Relaxed structures: CoCuSn4

The outermost plane of Sn on both faces of a (11-20) film of CoCuSn4 was replaced by Al, Ag or In. The film has 24 atoms in its cell. They relaxed, at the in-plane lattice that an earlier step gave it.

A (11-20) film of CoCuSn4, about 9 Å thick ({110} on the underlying cubic axes), relaxed in PBEsol:
24
Lattice="7.629 0 0 -2.5605 7.2142 0 0 0 19.6293" pbc="T T F"
Sn 6.274 0.826 6.446
Sn 3.727 2.63 6.433
Sn 1.342 4.584 6.433
Sn -1.206 6.388 6.446
Cu -1.28 3.607 6.561
Co 3.814 0 6.771
Sn 0.099 2.713 8.624
Sn 4.969 4.501 8.624
Sn 2.585 0.944 8.735
Sn 2.484 6.27 8.735
Cu 0 0 8.83
Co 2.534 3.607 8.79
Co 3.814 0 10.839
Cu -1.28 3.607 10.799
Sn 3.764 2.663 10.894
Sn 1.305 4.551 10.894
Sn 6.249 0.894 11.005
Sn -1.181 6.32 11.005
Co 2.534 3.607 12.858
Cu 0 0 13.068
Sn 2.622 0.977 13.196
Sn 0.074 2.781 13.183
Sn 4.994 4.433 13.183
Sn 2.447 6.238 13.196

A (11-20) film of CoCuSn4, about 9 Å thick ({110} on the underlying cubic axes), relaxed in r2SCAN:
24
Lattice="7.629 0 0 -2.5605 7.2142 0 0 0 19.6293" pbc="T T F"
Sn 6.282 0.825 6.414
Sn 3.725 2.64 6.404
Sn 1.343 4.575 6.404
Sn -1.213 6.389 6.414
Cu -1.28 3.607 6.536
Co 3.814 0 6.741
Sn 0.1 2.715 8.612
Sn 4.969 4.5 8.612
Sn 2.59 0.943 8.719
Sn 2.478 6.272 8.719
Cu 0 0 8.825
Co 2.534 3.607 8.789
Co 3.814 0 10.84
Cu -1.28 3.607 10.804
Sn 3.759 2.665 10.91
Sn 1.31 4.55 10.91
Sn 6.249 0.893 11.017
Sn -1.181 6.322 11.017
Co 2.534 3.607 12.888
Cu 0 0 13.093
Sn 2.624 0.967 13.225
Sn 0.067 2.782 13.215
Sn 5.002 4.432 13.215
Sn 2.445 6.247 13.225

A (11-20) film of CoCuSn4, about 9 Å thick ({110} on the underlying cubic axes), with Al for the outermost Sn, relaxed in PBEsol:
24
Lattice="7.629 0 0 -2.5605 7.2142 0 0 0 19.7639" pbc="T T F"
Cu -1.28 3.607 6.673
Al 6.066 0.925 6.824
Al -0.998 6.289 6.824
Co 3.814 0 6.93
Al 3.781 2.47 6.925
Al 1.288 4.745 6.925
Sn 0.082 2.666 8.636
Sn 4.986 4.548 8.636
Co 2.534 3.607 8.664
Cu 0 0 8.769
Sn 2.536 0.885 8.893
Sn 2.533 6.329 8.893
Sn 3.813 2.722 10.871
Sn 1.255 4.493 10.871
Cu -1.28 3.607 10.995
Co 3.814 0 11.1
Sn 6.266 0.941 11.128
Sn -1.198 6.273 11.128
Al 2.568 1.138 12.839
Co 2.534 3.607 12.834
Al 2.5 6.077 12.839
Al 0.283 2.682 12.94
Al 4.786 4.532 12.94
Cu 0 0 13.091

A (11-20) film of CoCuSn4, about 9 Å thick ({110} on the underlying cubic axes), with Al for the outermost Sn, relaxed in r2SCAN:
24
Lattice="7.629 0 0 -2.5605 7.2142 0 0 0 19.7639" pbc="T T F"
Cu -1.28 3.607 6.662
Al 6.068 0.918 6.804
Al -0.999 6.296 6.804
Co 3.814 0 6.911
Al 3.785 2.469 6.917
Al 1.284 4.745 6.917
Sn 0.084 2.666 8.62
Sn 4.985 4.549 8.62
Co 2.534 3.607 8.654
Cu 0 0 8.769
Sn 2.538 0.886 8.878
Sn 2.531 6.328 8.878
Sn 3.811 2.721 10.886
Sn 1.257 4.493 10.886
Cu -1.28 3.607 10.995
Co 3.814 0 11.109
Sn 6.265 0.942 11.144
Sn -1.196 6.273 11.144
Al 2.564 1.138 12.847
Al 2.504 6.076 12.847
Co 2.534 3.607 12.853
Al 0.281 2.689 12.96
Al 4.787 4.525 12.96
Cu 0 0 13.102

A (11-20) film of CoCuSn4, about 9 Å thick ({110} on the underlying cubic axes), with Ag for the outermost Sn, spin-polarized, relaxed in PBEsol:
24
Lattice="7.629 0 0 -2.5605 7.2142 0 0 0 19.7639" pbc="T T F"
Cu -1.28 3.607 6.685
Co 3.814 0 6.772
Ag 3.887 2.653 6.846
Ag 1.182 4.561 6.846
Ag 6.171 1.049 7.028
Ag -1.103 6.166 7.028
Sn 2.579 0.971 8.714
Sn 0.126 2.697 8.695
Sn 4.942 4.518 8.695
Sn 2.49 6.243 8.714
Cu 0 0 8.987
Co 2.534 3.607 8.992
Co 3.814 0 10.771
Cu -1.28 3.607 10.777
Sn 6.222 0.91 11.069
Sn 3.77 2.636 11.05
Sn 1.299 4.578 11.05
Sn -1.154 6.304 11.069
Ag 0.177 2.559 12.736
Ag 4.891 4.656 12.736
Ag 2.462 0.954 12.918
Ag 2.607 6.26 12.918
Co 2.534 3.607 12.992
Cu 0 0 13.079

A (11-20) film of CoCuSn4, about 9 Å thick ({110} on the underlying cubic axes), with Ag for the outermost Sn, spin-polarized, relaxed in r2SCAN (doubtful):
24
Lattice="7.629 0 0 -2.5605 7.2142 0 0 0 19.7639" pbc="T T F"
Co 3.814 0 6.554
Cu -1.28 3.607 6.637
Ag 3.847 2.701 6.76
Ag 1.222 4.513 6.76
Ag 6.17 1.039 6.981
Ag -1.101 6.175 6.981
Sn 2.572 0.994 8.689
Sn 0.11 2.703 8.684
Sn 4.959 4.511 8.684
Sn 2.497 6.221 8.689
Cu 0 0 8.985
Co 2.534 3.607 9.02
Co 3.814 0 10.744
Cu -1.28 3.607 10.779
Sn 6.239 0.904 11.08
Sn 3.777 2.613 11.075
Sn 1.291 4.601 11.075
Sn -1.17 6.31 11.08
Ag 0.179 2.568 12.783
Ag 4.89 4.646 12.783
Ag 2.502 0.906 13.004
Ag 2.567 6.308 13.004
Cu 0 0 13.127
Co 2.534 3.607 13.209

A (11-20) film of CoCuSn4, about 9 Å thick ({110} on the underlying cubic axes), with In for the outermost Sn, relaxed in PBEsol:
24
Lattice="7.629 0 0 -2.5605 7.2142 0 0 0 19.7639" pbc="T T F"
In 6.304 0.757 6.471
In -1.235 6.457 6.471
In 3.712 2.579 6.554
Cu -1.28 3.607 6.613
In 1.356 4.635 6.554
Co 3.814 0 6.812
Sn 0.087 2.664 8.644
Sn 4.981 4.551 8.644
Sn 2.571 0.898 8.834
Co 2.534 3.607 8.786
Sn 2.498 6.316 8.834
Cu 0 0 8.969
Cu -1.28 3.607 10.795
Sn 3.778 2.709 10.93
Sn 1.29 4.505 10.93
Co 3.814 0 10.978
Sn 6.262 0.944 11.119
Sn -1.193 6.271 11.119
Co 2.534 3.607 12.952
Cu 0 0 13.151
In 2.637 1.028 13.21
In 2.432 6.186 13.21
In 0.045 2.85 13.293
In 5.024 4.364 13.293

A (11-20) film of CoCuSn4, about 9 Å thick ({110} on the underlying cubic axes), with In for the outermost Sn, relaxed in r2SCAN:
24
Lattice="7.629 0 0 -2.5605 7.2142 0 0 0 19.7639" pbc="T T F"
In 6.31 0.751 6.431
In -1.241 6.463 6.431
In 3.702 2.581 6.517
In 1.366 4.633 6.517
Cu -1.28 3.607 6.6
Co 3.814 0 6.786
Sn 0.088 2.665 8.634
Sn 4.98 4.549 8.634
Sn 2.574 0.901 8.818
Co 2.534 3.607 8.788
Sn 2.495 6.314 8.818
Cu 0 0 8.972
Cu -1.28 3.607 10.792
Sn 3.775 2.706 10.946
Sn 1.294 4.508 10.946
Co 3.814 0 10.976
Sn 6.26 0.942 11.129
Sn -1.192 6.272 11.129
Co 2.534 3.607 12.978
Cu 0 0 13.164
In 2.647 1.026 13.247
In 2.422 6.188 13.247
In 0.039 2.856 13.333
In 5.029 4.358 13.333
